Relaxed structures: Ca2RhGeSn

One point defect at a time was put into Ca2RhGeSn: Ca vacancy (6-fold site); Ge vacancy; Rh vacancy. The perfect cell has 30 atoms. Its lattice was held, and the atoms relaxed.

Ca2RhGeSn (C2/m), relaxed in PBEsol:
{"group": "C2/m", "cell": {"a": 11.089, "b": 4.385, "c": 10.766, "beta": 119.27}, "sites": [["Ca", "4i", 0.002, 0, 0.1616], ["Ca", "4i", 0.1905, 0, 0.6165], ["Ge", "4i", 0.1549, 0.5, 0.0659], ["Rh", "4i", 0.2311, 0.5, 0.8874], ["Sn", "4i", 0.0091, 0.5, 0.3693]]}

A neutral Ca vacancy (6-fold site) in Ca2RhGeSn (C2/m), 30-atom cell, relaxed in r2SCAN:
29
Lattice="5.6094 -6.631 0.0012 -5.6094 -6.631 -0.0012 5.2948 0 -9.4745" pbc="T T T"
Ge 6.69 -11.036 -8.78
Ge 6.757 -6.631 -8.82
Ge 6.69 -2.226 -8.78
Rh 7.722 -8.84 -8.411
Rh 2.085 -6.631 -8.418
Rh 7.722 -4.422 -8.411
Ca 4.462 -8.803 -7.976
Ca 4.462 -4.459 -7.976
Ca -1.136 -6.631 -7.934
Sn 3.45 -11.013 -5.982
Sn 3.448 -6.631 -5.99
Sn 3.45 -2.248 -5.982
Ca 1.101 -8.824 -5.774
Ca 6.797 -6.631 -5.821
Ca 1.101 -4.438 -5.774
Ca 4.205 -8.829 -3.649
Ca 4.205 -4.433 -3.649
Sn 2 -11.158 -3.476
Sn 1.925 -6.631 -3.501
Sn 2 -2.104 -3.476
Ca 0.777 -8.807 -1.584
Ca 0.777 -4.455 -1.584
Ca 6.406 -6.631 -1.504
Rh 3.2 -6.631 -1.061
Rh -2.489 -8.875 -1.018
Rh -2.489 -4.387 -1.018
Ge -1.602 -6.631 -0.857
Ge -1.426 -11.054 -0.641
Ge -1.426 -2.208 -0.641

A neutral Ca vacancy (6-fold site) in Ca2RhGeSn (C2/m), 30-atom cell, relaxed in PBEsol:
29
Lattice="5.5445 -6.5782 -0.0083 -5.5445 -6.5782 0.0083 5.2497 0 -9.3995" pbc="T T T"
Ge 6.641 -6.578 -8.785
Ge 6.595 -10.951 -8.713
Ge 6.595 -2.205 -8.713
Rh 7.637 -8.767 -8.351
Rh 2.082 -6.578 -8.35
Rh 7.637 -4.39 -8.351
Ca 4.43 -8.729 -7.911
Ca -1.106 -6.578 -7.855
Ca 4.43 -4.427 -7.911
Sn 3.426 -10.919 -5.948
Sn 3.403 -6.578 -5.948
Sn 3.426 -2.237 -5.948
Ca 6.716 -6.578 -5.81
Ca 1.091 -8.774 -5.721
Ca 1.091 -4.383 -5.721
Ca 4.159 -8.741 -3.616
Ca 4.159 -4.415 -3.616
Sn 1.867 -6.578 -3.47
Sn 2.02 -11.127 -3.441
Sn 2.02 -2.029 -3.441
Ca 0.775 -8.767 -1.579
Ca 0.775 -4.389 -1.579
Ca 6.321 -6.578 -1.487
Rh 3.159 -6.578 -1.062
Rh -2.449 -8.809 -0.995
Rh -2.449 -4.348 -0.995
Ge -1.539 -6.578 -0.844
Ge -1.375 -10.972 -0.619
Ge -1.375 -2.185 -0.619

A neutral Ge vacancy in Ca2RhGeSn (C2/m), 30-atom cell, relaxed in r2SCAN:
29
Lattice="5.6094 -6.631 0.0012 -5.6094 -6.631 -0.0012 5.2948 0 -9.4745" pbc="T T T"
Ge 1.2 -8.814 -8.878
Ge 1.2 -4.448 -8.878
Ge 6.792 -6.631 -8.831
Rh 7.762 -8.85 -8.411
Rh 7.762 -4.412 -8.411
Ca 4.331 -8.716 -8.078
Ca 4.331 -4.546 -8.078
Rh 1.848 -6.631 -8.025
Ca -1.102 -6.631 -7.903
Sn 3.445 -11.031 -5.982
Sn 3.445 -2.231 -5.982
Ca 1.085 -8.842 -5.852
Sn 3.421 -6.631 -5.877
Ca 6.734 -6.631 -5.875
Ca 1.085 -4.42 -5.852
Sn 1.853 -11.109 -3.584
Ca 4.156 -8.834 -3.622
Ca 4.156 -4.428 -3.622
Sn 1.853 -2.153 -3.584
Sn 1.823 -6.631 -3.453
Ca -1.464 -6.631 -3.394
Ca 0.887 -8.932 -1.544
Ca -4.672 -6.631 -1.464
Ca 0.887 -4.33 -1.544
Rh -2.479 -9.097 -1.221
Rh -2.479 -4.164 -1.221
Rh 3.207 -6.631 -1.068
Ge -1.347 -11.112 -0.632
Ge -1.347 -2.15 -0.632

A neutral Ge vacancy in Ca2RhGeSn (C2/m), 30-atom cell, relaxed in PBEsol:
29
Lattice="5.5445 -6.5782 -0.0083 -5.5445 -6.5782 0.0083 5.2497 0 -9.3995" pbc="T T T"
Ge 6.694 -10.979 -8.816
Ge 6.717 -6.578 -8.771
Ge 6.694 -2.177 -8.816
Rh 7.688 -8.78 -8.352
Rh 7.688 -4.376 -8.352
Ca 4.295 -8.628 -8.024
Rh 1.853 -6.578 -7.994
Ca 4.295 -4.529 -8.024
Ca -1.071 -6.578 -7.825
Sn 3.422 -10.936 -5.939
Sn 3.422 -2.221 -5.939
Ca 1.079 -8.773 -5.806
Sn 3.396 -6.578 -5.835
Ca 6.662 -6.578 -5.838
Ca 1.079 -4.384 -5.806
Sn 1.828 -11.013 -3.555
Ca 4.118 -8.768 -3.584
Ca 4.118 -4.388 -3.584
Sn 1.828 -2.143 -3.555
Sn 1.815 -6.578 -3.43
Ca -1.444 -6.578 -3.316
Ca 0.876 -8.843 -1.534
Ca -4.616 -6.578 -1.452
Ca 0.876 -4.313 -1.534
Rh -2.45 -9.004 -1.199
Rh -2.45 -4.153 -1.199
Rh 3.194 -6.578 -1.067
Ge -1.288 -11.013 -0.605
Ge -1.288 -2.143 -0.605

A neutral Rh vacancy in Ca2RhGeSn (C2/m), 30-atom cell, relaxed in r2SCAN:
29
Lattice="5.6094 -6.631 0.0012 -5.6094 -6.631 -0.0012 5.2948 0 -9.4745" pbc="T T T"
Ge 6.618 -11.005 -8.91
Ge 6.618 -2.257 -8.91
Ge 6.791 -6.631 -8.795
Rh 7.73 -8.879 -8.418
Rh 7.73 -4.383 -8.418
Ca 4.409 -8.758 -7.955
Ca 4.409 -4.504 -7.955
Ca -1.145 -6.631 -7.947
Sn 3.468 -11.051 -5.983
Sn 3.468 -2.211 -5.983
Ca 1.156 -8.868 -5.866
Ca 1.156 -4.394 -5.866
Sn 3.499 -6.631 -5.828
Ca 6.749 -6.631 -5.8
Ca -1.434 -6.631 -3.702
Ca 4.19 -8.837 -3.614
Ca 4.19 -4.425 -3.614
Sn 1.869 -11.035 -3.506
Sn 1.873 -6.631 -3.487
Sn 1.869 -2.227 -3.506
Ca 0.831 -8.789 -1.527
Ca -4.716 -6.631 -1.456
Ca 0.831 -4.473 -1.527
Rh -2.45 -8.861 -1.085
Rh -2.45 -4.401 -1.085
Rh 3.21 -6.631 -1.047
Ge -1.634 -6.631 -0.705
Ge -1.368 -11.046 -0.61
Ge -1.368 -2.216 -0.61

A neutral Rh vacancy in Ca2RhGeSn (C2/m), 30-atom cell, relaxed in PBEsol:
29
Lattice="5.5445 -6.5782 -0.0083 -5.5445 -6.5782 0.0083 5.2497 0 -9.3995" pbc="T T T"
Ge 6.574 -10.944 -8.833
Ge 6.574 -2.212 -8.833
Ge 6.674 -6.578 -8.743
Rh 7.653 -8.805 -8.359
Rh 7.653 -4.351 -8.359
Ca 4.395 -8.715 -7.886
Ca -1.105 -6.578 -7.87
Ca 4.395 -4.442 -7.886
Sn 3.43 -10.973 -5.942
Sn 3.43 -2.183 -5.942
Ca 1.133 -8.811 -5.8
Sn 3.436 -6.578 -5.831
Ca 6.664 -6.578 -5.773
Ca 1.133 -4.345 -5.8
Ca 4.143 -8.762 -3.597
Ca -1.41 -6.578 -3.641
Ca 4.143 -4.395 -3.597
Sn 1.849 -10.954 -3.472
Sn 1.847 -6.578 -3.458
Sn 1.849 -2.202 -3.472
Ca 0.815 -8.733 -1.521
Ca 0.815 -4.424 -1.521
Ca -4.659 -6.578 -1.441
Rh -2.402 -8.801 -1.077
Rh -2.402 -4.356 -1.077
Rh 3.165 -6.578 -1.046
Ge -1.326 -10.969 -0.606
Ge -1.578 -6.578 -0.648
Ge -1.326 -2.188 -0.606
